Relaxed structures: Mg4Zn4S7Se

In Mg4Zn4S7Se, every Mg atom was replaced by Be or Cd. Each began in the structure of Mg4Zn4S7Se, and the atoms and the lattice relaxed within its symmetry.

Mg4Zn4S7Se (P3m1), relaxed in LDA (VASP):
{"group": "P3m1", "cell": {"a": 3.866, "c": 25.497}, "sites": [["Mg", "1a", 0, 0, 0.9908], ["Mg", "1b", "1/3", "2/3", 0.1318], ["Mg", "1b", "1/3", "2/3", 0.6261], ["Mg", "1c", "2/3", "1/3", 0.3789], ["S", "1a", 0, 0, 0.3453], ["S", "1a", 0, 0, 0.5925], ["S", "1a", 0, 0, 0.8396], ["S", "1b", "1/3", "2/3", 0.2271], ["S", "1b", "1/3", "2/3", 0.7214], ["S", "1c", "2/3", "1/3", 0.4743], ["S", "1c", "2/3", "1/3", 0.9575], ["Se", "1a", 0, 0, 0.0902], ["Zn", "1a", 0, 0, 0.2552], ["Zn", "1a", 0, 0, 0.5024], ["Zn", "1a", 0, 0, 0.7494], ["Zn", "1c", "2/3", "1/3", 0.8674]]}

Be4Zn4S7Se (P3m1), relaxed in LDA (VASP):
{"group": "P3m1", "cell": {"a": 3.595, "c": 23.733}, "sites": [["Be", "1a", 0, 0, 0.0025], ["Be", "1b", "1/3", "2/3", 0.1272], ["Be", "1b", "1/3", "2/3", 0.6223], ["Be", "1c", "2/3", "1/3", 0.3745], ["S", "1a", 0, 0, 0.348], ["S", "1a", 0, 0, 0.5957], ["S", "1a", 0, 0, 0.8428], ["S", "1b", "1/3", "2/3", 0.2144], ["S", "1b", "1/3", "2/3", 0.7099], ["S", "1c", "2/3", "1/3", 0.4621], ["S", "1c", "2/3", "1/3", 0.9766], ["Se", "1a", 0, 0, 0.0954], ["Zn", "1a", 0, 0, 0.2518], ["Zn", "1a", 0, 0, 0.4995], ["Zn", "1a", 0, 0, 0.7471], ["Zn", "1c", "2/3", "1/3", 0.8801]]}

Be4Zn4S7Se (P3m1), relaxed in r2SCAN+SOC (our DFT code):
{"group": "P3m1", "cell": {"a": 3.649, "c": 24.076}, "sites": [["Be", "1a", 0, 0, 0.0029], ["Be", "1b", "1/3", "2/3", 0.1273], ["Be", "1b", "1/3", "2/3", 0.6226], ["Be", "1c", "2/3", "1/3", 0.3749], ["S", "1a", 0, 0, 0.3478], ["S", "1a", 0, 0, 0.5956], ["S", "1a", 0, 0, 0.8427], ["S", "1b", "1/3", "2/3", 0.2144], ["S", "1b", "1/3", "2/3", 0.7099], ["S", "1c", "2/3", "1/3", 0.4622], ["S", "1c", "2/3", "1/3", 0.9765], ["Se", "1a", 0, 0, 0.0955], ["Zn", "1a", 0, 0, 0.2516], ["Zn", "1a", 0, 0, 0.4993], ["Zn", "1a", 0, 0, 0.7469], ["Zn", "1c", "2/3", "1/3", 0.8799]]}

Cd4Zn4S7Se (P3m1), relaxed in LDA (VASP):
{"group": "P3m1", "cell": {"a": 3.915, "c": 26.049}, "sites": [["Cd", "1a", 0, 0, 0.9901], ["Cd", "1b", "1/3", "2/3", 0.1344], ["Cd", "1b", "1/3", "2/3", 0.6282], ["Cd", "1c", "2/3", "1/3", 0.3811], ["S", "1a", 0, 0, 0.3433], ["S", "1a", 0, 0, 0.5905], ["S", "1a", 0, 0, 0.8382], ["S", "1b", "1/3", "2/3", 0.2295], ["S", "1b", "1/3", "2/3", 0.7238], ["S", "1c", "2/3", "1/3", 0.4767], ["S", "1c", "2/3", "1/3", 0.9524], ["Se", "1a", 0, 0, 0.089], ["Zn", "1a", 0, 0, 0.2555], ["Zn", "1a", 0, 0, 0.5027], ["Zn", "1a", 0, 0, 0.75], ["Zn", "1c", "2/3", "1/3", 0.8644]]}

Cd4Zn4S7Se (P3m1), held on the lattice of Mg4Zn4S7Se, relaxed in LDA (VASP):
{"group": "P3m1", "cell": {"a": 3.866, "c": 25.498}, "sites": [["Cd", "1a", 0, 0, 0.9899], ["Cd", "1b", "1/3", "2/3", 0.1348], ["Cd", "1b", "1/3", "2/3", 0.6284], ["Cd", "1c", "2/3", "1/3", 0.3813], ["S", "1a", 0, 0, 0.3434], ["S", "1a", 0, 0, 0.5905], ["S", "1a", 0, 0, 0.8384], ["S", "1b", "1/3", "2/3", 0.2303], ["S", "1b", "1/3", "2/3", 0.7243], ["S", "1c", "2/3", "1/3", 0.4773], ["S", "1c", "2/3", "1/3", 0.9522], ["Se", "1a", 0, 0, 0.089], ["Zn", "1a", 0, 0, 0.255], ["Zn", "1a", 0, 0, 0.5022], ["Zn", "1a", 0, 0, 0.7495], ["Zn", "1c", "2/3", "1/3", 0.8636]]}

Cd4Zn4S7Se (P3m1), held on the lattice of Mg4Zn4S7Se, relaxed in r2SCAN+SOC (our DFT code):
{"group": "P3m1", "cell": {"a": 3.926, "c": 25.779}, "sites": [["Cd", "1a", 0, 0, 0.9897], ["Cd", "1b", "1/3", "2/3", 0.1344], ["Cd", "1b", "1/3", "2/3", 0.6281], ["Cd", "1c", "2/3", "1/3", 0.381], ["S", "1a", 0, 0, 0.3436], ["S", "1a", 0, 0, 0.5907], ["S", "1a", 0, 0, 0.8385], ["S", "1b", "1/3", "2/3", 0.2302], ["S", "1b", "1/3", "2/3", 0.7243], ["S", "1c", "2/3", "1/3", 0.4772], ["S", "1c", "2/3", "1/3", 0.9524], ["Se", "1a", 0, 0, 0.0892], ["Zn", "1a", 0, 0, 0.2551], ["Zn", "1a", 0, 0, 0.5022], ["Zn", "1a", 0, 0, 0.7496], ["Zn", "1c", "2/3", "1/3", 0.8637]]}
